Computed properties of LuIn2Ga2N5 (Immm)

LuIn2Ga2N5 was derived from ScIn2Ga2N5 (Immm; itself made from InN by substitution) by replacing Sc by Lu.

Structure relaxed by r2SCAN in the program VASP. Also run on that structure: the hybrid HSE06 (VASP). Relaxed separately: PBEsol (VASP).

Computing times, on virtual CPUs of a shared Intel Xeon server
Method | k-points | One run
r2SCAN (VASP) | 8×8×8 | 4.1 min on 4 CPUs
PBEsol (VASP) | 8×8×8 | 3.6 min on 2 CPUs
TM (VASP) | 8×8×8 | 4.4 min on 4 CPUs
HSE06 (VASP) | 5×5×5 | 52 min on 16 CPUs
One run is the wall time to compute the 10-atom cell from scratch, at fixed geometry with those k-points, plus any analysis of its bands, orbitals and charges, which differs between methods.

A machine-learned potential finds that this structure, once disturbed, distorts and gains at least 139 meV per atom.

The crystal is orthorhombic (Immm). Its primitive cell in JSON:
{"lattice_angstrom": [[-3.1658, 0.0, 0.0], [0.0, 4.6265, 0.0], [1.5829, -2.3133, -7.9146]], "species": ["N", "N", "N", "N", "N", "Lu", "Ga", "Ga", "In", "In"], "fractional": [[0.0, 0.5, 0.0], [0.3909, 0.8909, 0.7819], [0.791, 0.291, 0.5819], [0.209, 0.709, 0.4181], [0.6091, 0.1091, 0.2181], [0.0, 0.0, 0.0], [0.7972, 0.7972, 0.5944], [0.2028, 0.2028, 0.4056], [0.3939, 0.3939, 0.7878], [0.6061, 0.6061, 0.2122]]}

At 0 K, PBEsol finds a vibration that is very soft or unstable.

Property | r2SCAN | HSE06 | PBEsol
Band gap (eV) | 1.14 | 1.74 | 0.71
Formation energy (eV/atom) | −0.405 | n/a | −0.337
Volume per atom (Å³) | 11.59 | n/a | 11.50
Harmonic-mean electron mass (m_e) | 0.131 | n/a | 0.110

In r2SCAN the gap is direct; the valence edge is mainly N p; the conduction edge is mainly N s and In s.